Crystal record: NaLiMn4S8 (F-43m)

The starting structure is that of LiMn2O4 (Fd-3m), with O replaced by S and half of the Li replaced by Na in one ordered arrangement.

We optimised the atoms and lattice with plane-wave PBEsol in VASP, keeping the symmetry. We then ran r2SCAN (VASP) on the result. For comparison we relaxed it with the machine-learned potential MACE-MPA-0.

Computing times, on virtual CPUs of a shared server
Method | k-points | One run
PBEsol (VASP) | 6×6×6 | 2.5 min on 4 CPUs
r2SCAN (VASP) | 6×6×6 | 6.9 min on 4 CPUs
MACE-MPA-0 | n/a | under 1 s on 1 CPU
One run is the wall time to compute the 14-atom cell from scratch, at fixed geometry with those k-points, plus any analysis of its bands, orbitals and charges, which differs between methods.

The density of states is a broadened average over interpolated bands, and can be 20% or more from the value at the Fermi level itself. The orbitals' densities at the program's own Fermi level add up to more than the PBEsol density of states. Two such values in three are over 10% too low, and some by half. The formation energy's elemental references include antiferromagnetic fcc Mn and the S8 molecule. Bulk NaLiMn4S8 was computed with parallel spins. At its relaxed geometry under PBEsol, one antiparallel start ends about 15 meV per magnetic atom higher, and no other order was tried.

data_NaLiMn4S8
_symmetry_space_group_name_H-M 'F-43m'
_symmetry_Int_Tables_number 216
_cell_length_a 9.9
_cell_length_b 9.9
_cell_length_c 9.9
_cell_angle_alpha 90
_cell_angle_beta 90
_cell_angle_gamma 90
loop_
_atom_site_label
_atom_site_fract_x
_atom_site_fract_y
_atom_site_fract_z
Li1 0 0 0
Na1 0.25 0.25 0.25
S1 0.1061 0.1061 0.3939
S2 0.1383 0.1383 0.8617
Mn1 0.1257 0.1257 0.6257

Formation energy (eV/atom): PBEsol gives −0.700, MACE-MPA-0 gives −0.705
Spin moment per atom (μB): PBEsol gives 0.71, r2SCAN gives 0.98
Volume per atom (Å³): PBEsol gives 17.33, MACE-MPA-0 gives 18.36
Bulk modulus (GPa): MACE-MPA-0 gives 56
Density of states within 0.4 eV of E_F (states/eV per atom): PBEsol gives 0.49, r2SCAN gives 0.44

It has no band gap in PBEsol, and the states at the Fermi level are mainly Mn d.

At 0 K, MACE-MPA-0 finds no imaginary vibration at the zone centre.